Crystal record: Mg3HgO4 (Pmm2)

Mg3HgO4 was built from Mg3ZnO4 (Pmm2; itself made from MgO by substitution) by replacing Zn by Hg.

How was it computed?
The geometry is from r2SCAN (VASP, 520 eV cutoff) under symmetry constraints. Single-point runs followed with TASK (VASP). Values from PBEsol (Quantum ESPRESSO) and the machine-learned potential MACE-MPA-0 follow a separate relaxation.

Computing times, on virtual CPUs of a shared Intel Xeon server
Method | k-points | One run
r2SCAN (VASP) | 11×9×7 | not given
r2SCAN (GPAW) | 11×9×7 | 6 min on 8 CPUs
PBEsol (Quantum ESPRESSO) | 11×9×7 | not given
r2SCAN+D3(BJ) (VASP) | 11×9×7 | not given
TASK (VASP) | 11×9×7 | not given
HSE06 (VASP) | 10×8×6 | not given
MACE-MPA-0 | n/a | under 1 s on 1 CPU
One run is the wall time to compute the 8-atom cell from scratch, at fixed geometry with those k-points, plus any analysis of its bands, orbitals and charges, which differs between methods. HSE06 (VASP) takes its exact exchange from every second k-point along each axis.

Spin-orbit coupling is left out of the properties listed below, though the crystal holds Hg. TASK is a meta-GGA for band gaps, whose exchange depends strongly on the kinetic energy density, with LDA correlation. The density of states is a broadened average over interpolated bands, and can be 20% or more from the value at the Fermi level itself.

What does the calculation predict?
Band gap (eV): r2SCAN gives 0.00, PBEsol gives 0.00, TASK gives 0.62
Formation energy (eV/atom): r2SCAN gives −2.167, PBEsol gives −1.995, MACE-MPA-0 gives −2.059
Volume per atom (Å³): r2SCAN gives 12.64, PBEsol gives 12.67, MACE-MPA-0 gives 12.94
Density of states at E_F (states/eV per atom): r2SCAN gives 0.02, PBEsol gives 0.04
Highest phonon at Γ (cm⁻¹): PBEsol gives 591, MACE-MPA-0 gives 553

It has no band gap in r2SCAN.

What is known of its stability?
At 0 K, PBEsol finds almost no stiffness against one strain.

Where are the atoms?
data_Mg3HgO4
_symmetry_space_group_name_H-M 'Pmm2'
_symmetry_Int_Tables_number 25
_cell_length_a 3.561
_cell_length_b 4.418
_cell_length_c 6.425
_cell_angle_alpha 90
_cell_angle_beta 90
_cell_angle_gamma 90
loop_
_atom_site_label
_atom_site_fract_x
_atom_site_fract_y
_atom_site_fract_z
O1 0 0 0.3713
O2 0.5 0.5 0.1655
O3 0.5 0 0.797
O4 0 0.5 0.6731
Mg1 0 0.5 0.3513
Mg2 0.5 0.5 0.8224
Mg3 0 0 0.67
Hg1 0.5 0 0.1493